Relaxed structures: IrCo3Ni2

Films of IrCo3Ni2 with (10-10) faces were cut to different thicknesses. Each has the bulk's composition, and bare surfaces. Indices refer to the conventional cell of the ordered crystal (P-3m1). The in-plane lattice was held at the bulk's, and all atoms relaxed.

The (10-10) surface of IrCo3Ni2 (P-3m1), 4.4 Å film, spin-polarized, relaxed in PBEsol:
12
Lattice="2.5419 0 0 0 12.1175 0 0 0 16.6708" pbc="T T F"
Co 0 1.881 6.697
Ni 0 8.167 6.758
Ir 1.271 6.096 7.208
Co 1.271 12.083 7.34
Ni 0 3.97 7.788
Co 0 10.122 7.998
Co 1.271 1.995 8.673
Ni 1.271 8.147 8.883
Co 0 0.034 9.331
Ir 0 6.021 9.463
Ni 1.271 3.951 9.913
Co 1.271 10.236 9.973

The (10-10) surface of IrCo3Ni2 (P-3m1), 6.6 Å film, spin-polarized, relaxed in PBEsol:
18
Lattice="2.5419 0 0 0 12.1175 0 0 0 18.8733" pbc="T T F"
Ni 0 8.137 6.695
Co 0 1.88 6.761
Ir 1.271 6.049 7.182
Co 1.271 12.083 7.39
Ni 0 3.953 7.902
Co 0 10.131 8.003
Co 1.271 1.971 8.752
Ni 1.271 8.179 8.756
Co 0 0 9.437
Ir 0 6.059 9.437
Ni 1.271 3.939 10.117
Co 1.271 10.147 10.122
Co 0 1.986 10.87
Ni 0 8.164 10.971
Co 1.271 0.035 11.483
Ir 1.271 6.068 11.692
Co 0 10.237 12.112
Ni 0 3.981 12.179

The (10-10) surface of IrCo3Ni2 (P-3m1), 8.8 Å film, spin-polarized, relaxed in PBEsol:
24
Lattice="2.5419 0 0 0 12.1175 0 0 0 21.0758" pbc="T T F"
Ni 0 8.146 6.69
Co 0 1.876 6.781
Ir 1.271 6.051 7.131
Co 1.271 12.086 7.45
Ni 0 3.951 7.924
Co 0 10.131 8.061
Ni 1.271 8.165 8.743
Co 1.271 1.983 8.77
Ir 0 6.033 9.407
Co 0 0.015 9.48
Co 1.271 10.147 10.136
Ni 1.271 3.935 10.165
Co 0 1.97 10.94
Ni 0 8.182 10.911
Co 1.271 12.102 11.596
Ir 1.271 6.085 11.668
Ni 0 3.953 12.333
Co 0 10.135 12.305
Co 1.271 1.987 13.015
Ni 1.271 8.166 13.152
Co 0 0.031 13.625
Ir 0 6.067 13.945
Co 1.271 10.242 14.295
Ni 1.271 3.972 14.386
